Sn2MnO4 (Fd-3m)

The starting structure is that of MgTi2O4 (P41212), with Mg replaced by Mn, and Ti replaced by Sn.

VASP relaxed the atoms and the lattice in PBE+U, with PBE PAW potentials (O, Mn_pv, Sn_d), a 520 eV cutoff, Gaussian smearing of 0.05 eV, U = 3.9 eV on Mn d and 4×4×3 k-points along the computed cell's own vectors. r2SCAN was run once at that geometry, with no U, from the same starting spins. The spins are collinear and spin–orbit coupling is left out, so no moment has an orbital part. An atom's moment is the part within a sphere round it, so the atoms' moments needn't add up to the cell's. In a test, such moments on V to Ni lay typically 0.2 to 0.4 μB from measured ordered moments. In a test, a search of spin orders like the one below ended with antiparallel spins for three in four known antiferromagnets, and with parallel ones for seven in eight ferromagnets.

Computing times, on virtual CPUs of a shared server
Method | k-points | Work | Runs | Total CPU time
PBE+U (VASP) | 4×4×3 | 1 cell of 28 atoms, relaxed | 5 | 4.6 h
r2SCAN (VASP) | 4×4×3 | 1 cell of 28 atoms, fixed geometry | 1 | 97 min
A total includes any relaxation, mostly from another method's geometry, and further runs for band edges, spin states, other properties or references, whose cells and meshes can differ.

A machine-learned potential finds that the relaxed structure, once disturbed, distorts and gains about 128 meV per atom or more. In a metal, r2SCAN tends to overstate moments. The PBE+U formation energy is against the pure elements, each relaxed by the same method but with no U on Mn. It includes the fitted corrections of Wang et al. (2021) that the Materials Project uses: −0.687 eV for each O and −1.668 eV for each Mn. In a test on known compounds, such values lay typically 0.05 eV per atom from measured enthalpies, and over 0.18 in one case of ten. It doesn't show whether the crystal is stable against other compounds.

The crystal is cubic (Fd-3m). Its 28-atom cell in fractional coordinates:
a, b, c = 6.662, 6.662, 9.422 Å; α, β, γ = 90°, 90°, 90°
O 0.9858 0.25 0.6321
O 0.0142 0.75 0.1321
O 0.75 0.5142 0.3821
O 0.25 0.4858 0.8821
O 0.75 0.0142 0.8679
O 0.25 0.9858 0.3679
O 0.5142 0.75 0.6179
O 0.4858 0.25 0.1179
O 0.75 0.4858 0.8679
O 0.25 0.5142 0.3679
O 0.9858 0.75 0.6179
O 0.0142 0.25 0.1179
O 0.5142 0.25 0.6321
O 0.4858 0.75 0.1321
O 0.75 0.9858 0.3821
O 0.25 0.0142 0.8821
Mn 0.25 0.75 0.75
Mn 0.75 0.25 0.25
Mn 0.25 0.25 0.5
Mn 0.75 0.75 0
Sn 0.5 0.25 0.875
Sn 0.5 0.75 0.375
Sn 0.75 0 0.625
Sn 0.25 0 0.125
Sn 0.75 0.5 0.625
Sn 0.25 0.5 0.125
Sn 0 0.75 0.375
Sn 0 0.25 0.875

Spin moments in μB, in the same order of atoms:
PBE+U: −0.02 −0.02 −0.02 −0.02 −0.02 −0.02 −0.02 −0.02 −0.02 −0.02 −0.02 −0.02 −0.02 −0.02 −0.02 −0.02 4.59 4.59 4.59 4.59 −0.04 −0.04 −0.04 −0.04 −0.04 −0.04 −0.04 −0.04
r2SCAN: −0.02 −0.02 −0.02 −0.02 −0.02 −0.02 −0.02 −0.02 −0.02 −0.02 −0.02 −0.02 −0.02 −0.02 −0.02 −0.02 4.47 4.47 4.47 4.47 −0.06 −0.06 −0.06 −0.06 −0.06 −0.06 −0.06 −0.06

Net spin moment of the 28-atom cell: PBE+U gives 18.81 μB, r2SCAN gives 18.32 μB
Formation energy: PBE+U gives −1.658 eV/atom
Volume: PBE+U gives 14.94 Å³ per atom

In PBE+U the state given has parallel spins, and no gap or one of under 0.1 eV. Its spins started with sizes of 5 μB on Mn. The crystal was first relaxed from a start with parallel spins, and two other patterns of signs were then tried at that geometry. The first state is the one given. The nearest other had antiparallel spins that don't cancel, with a net moment of 9.37 μB for this cell, and lay 4 meV per atom of Mn above it. So small a difference leaves the true order open. The relaxation kept the symmetry of the atoms and their starting spins. Any distortions of under 0.02 Å were then averaged out. The crystal started in the space group P41212 and ended in Fd-3m.